Relaxed structures: BaAuSn

Films of BaAuSn with (100) faces were cut to different thicknesses. Each has the bulk's composition, and bare surfaces. Indices refer to the conventional cell of the ordered crystal (Imm2). The in-plane lattice was held at the bulk's, and all atoms relaxed.

The (100) surface of BaAuSn (Imm2), 4.9 Å film, relaxed in r2SCAN:
12
Lattice="8.259 0 0 0 8.5544 0 0 0 15.4634" pbc="T T F"
Ba 4.13 4.386 6.191
Sn 1.522 1.635 6.312
Sn 6.737 1.635 6.312
Ba 0 4.988 6.626
Au 2.086 7.576 7.008
Au 6.173 7.576 7.008
Au 2.043 3.299 8.455
Au 6.216 3.299 8.455
Ba 4.13 0.711 8.837
Sn 2.607 5.912 9.151
Sn 5.652 5.912 9.151
Ba 0 0.109 9.273

The (100) surface of BaAuSn (Imm2), 4.9 Å film, relaxed in PBEsol:
12
Lattice="8.1352 0 0 0 8.395 0 0 0 15.4634" pbc="T T F"
Ba 4.068 4.324 6.24
Sn 1.512 1.596 6.28
Sn 6.624 1.596 6.28
Ba 0 4.926 6.598
Au 2.103 7.418 7.018
Au 6.032 7.418 7.018
Au 1.965 3.221 8.445
Au 6.171 3.221 8.445
Ba 4.068 0.728 8.865
Ba 0 0.126 9.223
Sn 2.556 5.793 9.184
Sn 5.579 5.793 9.184

The (100) surface of BaAuSn (Imm2), 7.4 Å film, relaxed in r2SCAN:
18
Lattice="8.259 0 0 0 8.5544 0 0 0 17.9267" pbc="T T F"
Ba 4.13 4.246 6.243
Sn 1.491 1.802 6.388
Sn 6.769 1.802 6.388
Ba 0 5.059 6.483
Au 2.27 7.653 6.808
Au 5.989 7.653 6.808
Ba 4.13 0.706 8.963
Au 1.7 3.075 8.963
Au 6.559 3.075 8.963
Sn 2.577 5.801 8.963
Sn 5.682 5.801 8.963
Ba 0 8.498 8.963
Au 2.27 7.653 11.119
Au 5.989 7.653 11.119
Ba 0 5.059 11.444
Sn 1.491 1.802 11.538
Sn 6.769 1.802 11.538
Ba 4.13 4.246 11.684

The (100) surface of BaAuSn (Imm2), 7.4 Å film, relaxed in PBEsol:
18
Lattice="8.1352 0 0 0 8.395 0 0 0 17.9267" pbc="T T F"
Ba 4.068 4.213 6.239
Sn 1.469 1.745 6.439
Sn 6.666 1.745 6.439
Ba 0 5.046 6.482
Au 2.399 7.48 6.824
Au 5.737 7.48 6.824
Ba 4.068 0.807 8.963
Au 1.495 3.03 8.963
Au 6.641 3.03 8.963
Sn 2.534 5.65 8.963
Sn 5.601 5.65 8.963
Ba 0 8.248 8.963
Au 2.399 7.48 11.103
Au 5.737 7.48 11.103
Ba 0 5.046 11.445
Sn 1.469 1.745 11.487
Sn 6.666 1.745 11.487
Ba 4.068 4.213 11.688

The (100) surface of BaAuSn (Imm2), 9.9 Å film, relaxed in r2SCAN:
24
Lattice="8.259 0 0 0 8.5544 0 0 0 20.3901" pbc="T T F"
Sn 1.519 1.803 6.294
Sn 6.74 1.803 6.294
Ba 4.13 4.169 6.288
Ba 0 4.947 6.538
Au 2.157 7.734 6.821
Au 6.102 7.734 6.821
Au 1.831 3.125 8.864
Au 6.428 3.125 8.864
Sn 2.579 5.957 8.912
Sn 5.68 5.957 8.912
Ba 0 0.013 8.99
Ba 4.13 0.672 8.984
Ba 4.13 4.29 11.4
Ba 0 4.949 11.406
Sn 1.55 1.679 11.478
Sn 6.709 1.679 11.478
Au 2.299 7.402 11.526
Au 5.961 7.402 11.526
Au 1.972 3.457 13.569
Au 6.287 3.457 13.569
Ba 4.13 0.67 13.852
Sn 2.61 6.081 14.096
Sn 5.649 6.081 14.096
Ba 0 8.446 14.103

The (100) surface of BaAuSn (Imm2), 9.9 Å film, relaxed in PBEsol:
24
Lattice="8.1352 0 0 0 8.395 0 0 0 20.3901" pbc="T T F"
Ba 4.068 4.195 6.318
Sn 1.497 1.783 6.389
Sn 6.639 1.783 6.389
Ba 0 4.924 6.557
Au 2.198 7.539 6.821
Au 5.937 7.539 6.821
Ba 4.068 0.704 8.937
Au 1.676 3.072 8.939
Au 6.46 3.072 8.939
Sn 2.544 5.81 8.972
Sn 5.591 5.81 8.972
Ba 0 8.322 8.965
Sn 1.523 1.613 11.419
Sn 6.612 1.613 11.419
Ba 4.068 4.125 11.425
Ba 0 4.902 11.453
Au 2.392 7.27 11.451
Au 5.743 7.27 11.451
Au 1.869 3.342 13.569
Au 6.266 3.342 13.569
Ba 4.068 0.727 13.833
Sn 2.571 5.981 14.001
Sn 5.564 5.981 14.001
Ba 0 8.393 14.073
